Relaxed structures: KAgTe

One point defect at a time was put into KAgTe: Ag vacancy; Te-on-Ag antisite. The perfect cell has 24 atoms. Its lattice was held, and the atoms relaxed.

A neutral Ag vacancy in KAgTe (P4/nmm), 24-atom cell, relaxed in PBEsol:
{"group": "I-4m2", "cell": {"a": 9.439, "c": 15.76}, "sites": [["Ag", "2c", 0, 0.5, 0.25], ["Ag", "4e", 0, 0, 0.2517], ["Ag", "8h", 0.2481, 0.2519, 0.25], ["K", "8i", 0, 0.2454, 0.0814], ["K", "8i", 0, 0.2594, 0.5928], ["Te", "8i", 0, 0.2455, 0.8505], ["Te", "8i", 0, 0.2522, 0.3568]]}

A neutral Te-on-Ag antisite in KAgTe (P4/nmm), 24-atom cell, spin-polarized, relaxed in PBEsol:
24
Lattice="0 0 -9.4395 -9.4395 0 0 4.7197 7.8799 -4.7197" pbc="T T T"
Te -4.751 6.307 -11.725
Te -0.104 6.317 -11.722
Ag 2.334 7.869 -11.599
Te -2.472 1.577 -9.39
K 2.395 4.988 -9.431
Ag 0.494 7.739 -9.42
Te -7.134 1.394 -9.338
K -2.399 5.273 -9.284
Ag 4.42 7.837 -9.331
K -0.21 2.501 -7.22
Te -4.869 6.085 -7.089
Ag 2.347 7.84 -7.115
K -4.822 2.518 -6.999
Te 0.214 5.829 -6.951
Ag -7.168 0.068 -6.765
Ag 0.005 7.823 -4.953
Te -7.534 2.088 -4.876
Ag 4.589 7.826 -4.869
K -2.413 5.515 -4.767
Te -2.384 1.903 -4.619
K 2.384 5.379 -4.54
Te -6.364 0.281 -3.045
K -4.6 2.869 -2.281
K -0.056 2.61 -2.221
